Crystal record: NiCdF6 (R-3)

The starting structure is a calculated one, made by putting other elements into a structure from the Materials Project or the Crystallography Open Database and relaxing it with the learned potential PET-OMat.

The geometry is from HSE06 (VASP, 520 eV cutoff) under symmetry constraints. Single-point runs followed with local-orbital PBEsol+U (SIESTA; U = 4.5 eV on Ni 3d). Values from r2SCAN (VASP) follow a separate relaxation.

Computing times, on virtual CPUs of a shared Intel Xeon server
Method | k-points | One run
HSE06 (VASP) | 3×3×3 | not given
r2SCAN (VASP) | 6×6×6 | not given
PBEsol+U (SIESTA) | 6×6×6 | 2 min on 1 CPU
rMS-RPBEl (VASP) | 6×6×6 | not given
mBJ (VASP) | 6×6×6 | not given
MN12-SX (VASP) | 3×3×3 | not given
HSE06+BSE (VASP) | 6×6×6 | not given
One run is the wall time to compute the 8-atom cell from scratch, at fixed geometry with those k-points, plus any analysis of its bands, orbitals and charges, which differs between methods. Semilocal runs correct the energies, forces and stresses of HSE06 (VASP) for a coarse k-mesh, and a single run's time leaves them out. The time of a method with +BSE in its name includes its semilocal bands and screening, but not the run whose gap it borrows.

The properties listed below are for a state with no moment on Ni. The HSE06 k-mesh is coarse, which can put its gap about 0.05 eV off.

Band gap (eV): HSE06 gives 3.85, r2SCAN gives 2.02, PBEsol+U gives 1.95
Formation energy (eV/atom): HSE06 gives −1.850, r2SCAN gives −1.998
Volume per atom (Å³): HSE06 gives 13.01, r2SCAN gives 12.21
Harmonic-mean electron mass (m_e): HSE06 gives 2.913, PBEsol+U gives 3.863
Harmonic-mean hole mass (m_e): HSE06 gives 3.27

rMS-RPBEl in the program VASP disagrees on the harmonic-mean hole mass, giving 4.97 m_e. mBJ in the program VASP disagrees on the harmonic-mean hole mass, giving 4.59 m_e. PBEsol+DMFT in the program w2dynamics has no result, as its Monte Carlo chains stayed in different states. Excitons were added by the Bethe-Salpeter equation (HSE06+BSE, in VASP), on r2SCAN bands moved rigidly to the gap of HSE06. In tests, such excitons' binding energies lay 10 to 90% above those of published calculations. The ions are held still. In a polar crystal their screening weakens the real binding, at times severalfold if it is well under 1 eV. HSE06's gap is often 1 to 3 eV too narrow in a wide-gap crystal, and about 1 eV in a thin film, which puts the excitons too low by as much, and an index up to 15% too high. In HSE06+BSE, the lowest direct exciton's binding energy is 3.32 eV and the lowest bright exciton's energy is 2.99 eV. The binding energy counts from the smallest direct gap, and that exciton is dark or weak.

At 0 K, the machine-learned potential PET-OMat-S finds no imaginary vibration in a supercell of 64 atoms.

The crystal is trigonal (R-3). Its primitive cell in extended XYZ format, in Å:
8
Lattice="-4.6101 -1.4738 2.5527 -4.6101 2.9476 0 -4.6101 -1.4738 -2.5527" pbc="T T T"
F -7.94 -1.247 0.73
F -5.89 1.247 -0.73
F -7.94 -0.009 -1.445
F -5.89 0.009 1.445
F -7.94 1.256 0.715
F -5.89 -1.256 -0.715
Ni -6.915 0 0
Cd 0 0 0

Cd has 6 F at 2.25 Å; Ni has 6 F at 1.77 Å.